Relaxed structures: Ba3MnN3

In Ba3MnN3, one Ba atom in 12 was replaced by Ca or Sr. All runs used one cell of 28 atoms, in which the atoms and the lattice relaxed.

Ba3MnN3 (P63/m), spin-polarized, relaxed in HSE06:
{"group": "P6_3/m", "cell": {"a": 8.15, "c": 5.476}, "sites": [["Ba", "6h", 0.0827, 0.364, 0.25], ["Mn", "2d", "1/3", "2/3", 0.75], ["N", "6h", 0.1298, 0.447, 0.75]]}

Ca substituting for Ba in Ba3MnN3 (P63/m), 1 in 12, spin-polarized, relaxed in PBEsol:
28
Lattice="8.0831 -0.0193 0 -4.0587 6.91 0 0 0 10.726" pbc="T T T"
Ca 2.851 0.453 1.341
Ba 6.269 1.907 1.341
N 0.741 3.184 1.341
Ba 3.262 4.424 1.341
Mn -0.011 4.686 1.341
N -1.699 4.878 1.341
N 0.925 6.126 1.341
N 3.054 0.843 3.843
Mn 4.01 2.259 3.941
N 5.706 2.154 4.005
Ba 0.772 2.447 3.959
N 3.243 3.781 4.005
Ba -2.255 5.036 4.011
Ba 1.433 6.268 4.017
Ba 2.595 0.62 6.704
Ba 6.263 1.881 6.704
N 0.755 3.072 6.704
Ba 3.256 4.363 6.704
Mn -0.011 4.596 6.704
N -1.707 4.701 6.704
N 0.93 6.006 6.704
N 5.706 2.154 9.402
Ba 0.772 2.447 9.449
N 3.243 3.781 9.403
Ba -2.255 5.036 9.396
Ba 1.433 6.268 9.391
Mn 4.01 2.259 9.467
N 3.054 0.843 9.565

Sr substituting for Ba in Ba3MnN3 (P63/m), 1 in 12, spin-polarized, relaxed in PBEsol:
28
Lattice="8.0532 0.0046 0 -4.0229 6.9199 0 0 0 10.8005" pbc="T T T"
Sr 2.687 0.546 1.35
Ba 6.259 1.917 1.35
N 0.773 3.141 1.35
Ba 3.28 4.438 1.35
Mn 0.012 4.654 1.35
N -1.682 4.798 1.35
N 0.945 6.085 1.35
N 3.059 0.883 3.97
N 5.71 2.187 4.038
Mn 4.012 2.296 4.007
Ba 0.764 2.492 4.022
N 3.259 3.822 4.041
Ba -2.221 5.026 4.047
Ba 1.454 6.303 4.048
Ba 2.571 0.618 6.75
Ba 6.24 1.906 6.75
N 0.758 3.082 6.75
Ba 3.264 4.396 6.75
Mn 0 4.609 6.75
N -1.698 4.715 6.75
N 0.944 6.02 6.75
N 3.059 0.883 9.531
N 5.71 2.187 9.462
Mn 4.012 2.296 9.493
Ba 0.764 2.492 9.479
N 3.259 3.822 9.46
Ba -2.221 5.026 9.453
Ba 1.454 6.303 9.453
